Relaxed structures: BSi2As

Biaxial strain was applied to BSi2As in the (001) plane. Positive strain is tensile. Indices refer to the conventional cell of the ordered crystal (I-42d). The atoms and the rest of the lattice relaxed, so that the only stress is the imposed one.

BSi2As (I-42d), relaxed in optB86b-vdW (VASP):
{"group": "I-42d", "cell": {"a": 5.109, "c": 10.078}, "sites": [["As", "4b", 0, 0, 0.5], ["B", "4a", 0, 0, 0], ["Si", "8d", 0.1859, 0.75, 0.125]]}

BSi2As (I-42d), relaxed in r2SCAN+D3(BJ) (our DFT code):
{"group": "I-42d", "cell": {"a": 5.062, "c": 10.0}, "sites": [["As", "4b", 0, 0, 0.5], ["B", "4a", 0, 0, 0], ["Si", "8d", 0.1878, 0.75, 0.125]]}

BSi2As (I-42d), relaxed in B3PW91 (VASP):
{"group": "I-42d", "cell": {"a": 5.084, "c": 10.047}, "sites": [["As", "4b", 0, 0, 0.5], ["B", "4a", 0, 0, 0], ["Si", "8d", 0.1879, 0.75, 0.125]]}

BSi2As (I-42d), relaxed in PBEsol+D3 (SIESTA):
{"group": "I-42d", "cell": {"a": 5.088, "c": 10.064}, "sites": [["As", "4b", 0, 0, 0.5], ["B", "4a", 0, 0, 0], ["Si", "8d", 0.187, 0.75, 0.125]]}

BSi2As (I-42d), -0.75% biaxial strain in the (001) plane, relaxed in SOGGA (VASP):
{"group": "I-42d", "cell": {"a": 5.024, "c": 10.054}, "sites": [["As", "4b", 0, 0, 0.5], ["B", "4a", 0, 0, 0], ["Si", "8d", 0.185, 0.75, 0.125]]}

BSi2As (I-42d), -0.75% biaxial strain in the (001) plane, relaxed in r2SCAN+D3(BJ) (our DFT code):
{"group": "I-42d", "cell": {"a": 5.024, "c": 10.047}, "sites": [["As", "4b", 0, 0, 0.5], ["B", "4a", 0, 0, 0], ["Si", "8d", 0.1875, 0.75, 0.125]]}

BSi2As (I-42d), -0.75% biaxial strain in the (001) plane, relaxed in B3PW91 (VASP):
{"group": "I-42d", "cell": {"a": 5.046, "c": 10.093}, "sites": [["As", "4b", 0, 0, 0.5], ["B", "4a", 0, 0, 0], ["Si", "8d", 0.1875, 0.75, 0.125]]}

BSi2As (I-42d), +0.75% biaxial strain in the (001) plane, relaxed in SOGGA (VASP):
{"group": "I-42d", "cell": {"a": 5.1, "c": 9.935}, "sites": [["As", "4b", 0, 0, 0.5], ["B", "4a", 0, 0, 0], ["Si", "8d", 0.1858, 0.75, 0.125]]}

BSi2As (I-42d), +0.75% biaxial strain in the (001) plane, relaxed in r2SCAN+D3(BJ) (our DFT code):
{"group": "I-42d", "cell": {"a": 5.1, "c": 9.952}, "sites": [["As", "4b", 0, 0, 0.5], ["B", "4a", 0, 0, 0], ["Si", "8d", 0.1881, 0.75, 0.125]]}

BSi2As (I-42d), +0.75% biaxial strain in the (001) plane, relaxed in B3PW91 (VASP):
{"group": "I-42d", "cell": {"a": 5.122, "c": 9.999}, "sites": [["As", "4b", 0, 0, 0.5], ["B", "4a", 0, 0, 0], ["Si", "8d", 0.1882, 0.75, 0.125]]}

BSi2As (I-42d), +1.5% biaxial strain in the (001) plane, relaxed in SOGGA (VASP):
{"group": "I-42d", "cell": {"a": 5.138, "c": 9.877}, "sites": [["As", "4b", 0, 0, 0.5], ["B", "4a", 0, 0, 0], ["Si", "8d", 0.1861, 0.75, 0.125]]}

BSi2As (I-42d), +1.5% biaxial strain in the (001) plane, relaxed in optB86b-vdW (VASP):
{"group": "I-42d", "cell": {"a": 5.185, "c": 9.974}, "sites": [["As", "4b", 0, 0, 0.5], ["B", "4a", 0, 0, 0], ["Si", "8d", 0.1864, 0.75, 0.125]]}

BSi2As (I-42d), +1.5% biaxial strain in the (001) plane, relaxed in r2SCAN+D3(BJ) (our DFT code):
{"group": "I-42d", "cell": {"a": 5.138, "c": 9.904}, "sites": [["As", "4b", 0, 0, 0.5], ["B", "4a", 0, 0, 0], ["Si", "8d", 0.1884, 0.75, 0.125]]}

BSi2As (I-42d), +1.5% biaxial strain in the (001) plane, relaxed in B3PW91 (VASP):
{"group": "I-42d", "cell": {"a": 5.16, "c": 9.951}, "sites": [["As", "4b", 0, 0, 0.5], ["B", "4a", 0, 0, 0], ["Si", "8d", 0.1885, 0.75, 0.125]]}

BSi2As (I-42d), +1.5% biaxial strain in the (001) plane, relaxed in PBEsol+D3 (SIESTA):
{"group": "I-42d", "cell": {"a": 5.164, "c": 9.949}, "sites": [["As", "4b", 0, 0, 0.5], ["B", "4a", 0, 0, 0], ["Si", "8d", 0.1876, 0.75, 0.125]]}

BSi2As (I-42d), +1.5% biaxial strain in the (001) plane, other dimensions held, relaxed in SOGGA (VASP):
{"group": "I-42d", "cell": {"a": 5.138, "c": 9.996}, "sites": [["As", "4b", 0, 0, 0.5], ["B", "4a", 0, 0, 0], ["Si", "8d", 0.1862, 0.75, 0.125]]}

BSi2As (I-42d), +1.5% biaxial strain in the (001) plane, other dimensions held, relaxed in r2SCAN+D3(BJ) (our DFT code):
{"group": "I-42d", "cell": {"a": 5.138, "c": 10.0}, "sites": [["As", "4b", 0, 0, 0.5], ["B", "4a", 0, 0, 0], ["Si", "8d", 0.1885, 0.75, 0.125]]}

BSi2As (I-42d), +1.5% biaxial strain in the (001) plane, other dimensions held, relaxed in B3PW91 (VASP):
{"group": "I-42d", "cell": {"a": 5.16, "c": 10.046}, "sites": [["As", "4b", 0, 0, 0.5], ["B", "4a", 0, 0, 0], ["Si", "8d", 0.1885, 0.75, 0.125]]}
